Ni2Pd4Cu3Sn3 (P3m1)

This crystal was derived from Ni2Ag4Cu3Sn3 (P3m1; itself made from Cu3Sn by substitution) by replacing Ag by Pd.

Method
Structure relaxed by r2SCAN in the program VASP. Relaxed separately: PBEsol (VASP) and the machine-learned potential PET-OMat-S.

Computing times, on virtual CPUs of a shared Intel Xeon server
Method | k-points | One run
r2SCAN (VASP) | 8×8×3 | 3.5 min on 6 CPUs
PBEsol (VASP) | 8×8×3 | 2.9 min on 2 CPUs
LAK (VASP) | 8×8×3 | 11 min on 2 CPUs
PET-OMat-S | n/a | under 1 s on 1 CPU
One run is the wall time to compute the 12-atom cell from scratch, at fixed geometry with those k-points, plus any analysis of its bands, orbitals and charges, which differs between methods.

A machine-learned potential finds that this structure, once disturbed, distorts and gains at least 35 meV per atom. The properties listed below are for a state with no moment on Ni. The density of states is a broadened average over interpolated bands, and can be 20% or more from the value at the Fermi level itself.

Structure
data_Ni2Pd4Cu3Sn3
_symmetry_space_group_name_H-M 'P3m1'
_symmetry_Int_Tables_number 156
_cell_length_a 4.369
_cell_length_b 4.369
_cell_length_c 10.727
_cell_angle_alpha 90
_cell_angle_beta 90
_cell_angle_gamma 120
loop_
_atom_site_label
_atom_site_fract_x
_atom_site_fract_y
_atom_site_fract_z
Ni1 0.6667 0.3333 0.0696
Ni2 0.6667 0.3333 0.8428
Cu1 0 0 0.5048
Cu2 0.3333 0.6667 0.4196
Cu3 0.3333 0.6667 0.9105
Pd1 0.3333 0.6667 0.1539
Pd2 0 0 0.2643
Pd3 0.6667 0.3333 0.5759
Pd4 0 0 0.7584
Sn1 0 0 0.008
Sn2 0.6667 0.3333 0.3224
Sn3 0.3333 0.6667 0.6696

Properties
Property | Method and value
Formation energy (eV/atom) | r2SCAN gives −0.206, PBEsol gives −0.256, PET-OMat-S gives −0.231
Volume per atom (Å³) | r2SCAN gives 14.77, PBEsol gives 14.50, PET-OMat-S gives 15.14
Density of states within 0.4 eV of E_F (states/eV per atom) | r2SCAN gives 0.46, PBEsol gives 0.48

It has no band gap in r2SCAN, and the states at the Fermi level are mainly Ni d and Pd d.

Stability
At 0 K, PET-OMat-S finds almost no stiffness against one strain.